Crystal record: CdSbO2I (P21/m)

The starting structure is a calculated one, made by putting other elements into a structure from the Materials Project or the Crystallography Open Database and relaxing it with the learned potential PET-OMat.

PBEsol: plane-wave DFT (our DFT code), gave the structure
HSE06: hybrid DFT (our DFT code), relaxed for itself
r2SCAN: meta-GGA DFT (our DFT code), relaxed for itself

Computing times, on virtual CPUs of a shared AMD EPYC server
Method | k-points | One run
PBEsol (our DFT code) | 4×6×3 | 30 s on 1 CPU
r2SCAN (our DFT code) | 4×6×3 | 35 s on 1 CPU
mTASK (VASP) | 4×6×3 | not given
r2SCAN0 (VASP) | 2×4×2 | not given
HSE06 (our DFT code) | 3×5×3 | 55 s on 2 CPUs
One run is the wall time to compute the 10-atom cell from scratch, at fixed geometry with those k-points, plus any analysis of its bands, orbitals and charges, which differs between methods. Semilocal runs correct the energies, forces and stresses of HSE06 (our DFT code) for a coarse k-mesh, and a single run's time leaves them out.

Spin-orbit coupling is left out of the properties listed below, though the crystal holds I and Sb. The formation energy's elemental references include the I2 molecule. The HSE06 k-mesh is coarse, which can put its gap about 0.05 eV off.

data_CdSbO2I
_symmetry_space_group_name_H-M 'P21/m'
_symmetry_Int_Tables_number 11
_cell_length_a 6.818
_cell_length_b 4.036
_cell_length_c 7.637
_cell_angle_alpha 90
_cell_angle_beta 103.46
_cell_angle_gamma 90
loop_
_atom_site_label
_atom_site_fract_x
_atom_site_fract_y
_atom_site_fract_z
O1 0.0322 0.25 0.9106
O2 0.0244 0.25 0.3519
Cd1 0.172 0.75 0.4287
Sb1 0.8499 0.25 0.0983
I1 0.4561 0.25 0.7047

At 0 K, PBEsol finds no imaginary vibration at the zone centre.

Band gap (eV): PBEsol gives 1.54, HSE06 gives 2.28, r2SCAN gives 1.84
Formation energy (eV/atom): PBEsol gives −1.132, HSE06 gives −1.086, r2SCAN gives −1.218
Volume per atom (Å³): PBEsol gives 20.43, HSE06 gives 21.07, r2SCAN gives 21.06
Bulk modulus (GPa): PBEsol gives 58, HSE06 gives 51, r2SCAN gives 55

In PBEsol the gap is indirect; the valence edge is mainly I p, O p and Sb s. r2SCAN0 typically makes a semiconductor's gap 0.7 eV too wide. The hybrid r2SCAN0 in the program VASP disagrees on the band gap, giving 3.35 eV. The machine-learned potential MACE-MPA-0 has no result, as it relaxes the parent to another structure.